Trigonal HgHfO3 from first principles

This crystal was derived from HgSnO3 (R3c; itself made from Al2O3 by substitution) by replacing Sn by Hf.

Method
PBEsol: plane-wave DFT (VASP), gave the structure
MACE-MPA-0: machine-learned potential, relaxed for itself
LAK: meta-GGA DFT (VASP), at the PBEsol geometry

Computing times, on virtual CPUs of a shared server
Method | k-points | One run
PBEsol (VASP) | 5×5×5 | 73 s on 1 CPU
LAK (VASP) | 5×5×5 | 5.5 min on 1 CPU
MACE-MPA-0 | n/a | under 1 s on 1 CPU
One run is the wall time to compute the 10-atom cell from scratch, at fixed geometry with those k-points, plus any analysis of its bands, orbitals and charges, which differs between methods.

Spin-orbit coupling is left out of the properties listed below, though the crystal holds Hg.

Structure
data_HgHfO3
_symmetry_space_group_name_H-M 'R-3c'
_symmetry_Int_Tables_number 167
_cell_length_a 5.569
_cell_length_b 5.569
_cell_length_c 14.367
_cell_angle_alpha 90
_cell_angle_beta 90
_cell_angle_gamma 120
loop_
_atom_site_label
_atom_site_fract_x
_atom_site_fract_y
_atom_site_fract_z
O1 0 0.6011 0.25
Hf1 0 0 0
Hg1 0 0 0.25

Hf has 6 O at 2.08 Å; Hg has 3 O at 2.22 Å.

Properties
Property | PBEsol | MACE-MPA-0 | LAK
Band gap (eV) | 1.40 | n/a | 2.00
Formation energy (eV/atom) | −2.279 | −2.344 | n/a
Volume per atom (Å³) | 12.86 | 13.36 | n/a
Bulk modulus (GPa) | 191 | 169 | n/a
Harmonic-mean electron mass (m_e) | 0.364 | n/a | 0.393
Harmonic-mean hole mass (m_e) | 3.35 | n/a | 3.28
Shear modulus (GPa) | 72 | 68 | n/a
Debye temperature from elasticity (K) | 364 | 356 | n/a

In PBEsol the gap is direct; the valence edge is mainly O p; the conduction edge is mainly O p and Hg s.

Stability
At 0 K, PBEsol finds no imaginary vibration at the zone centre.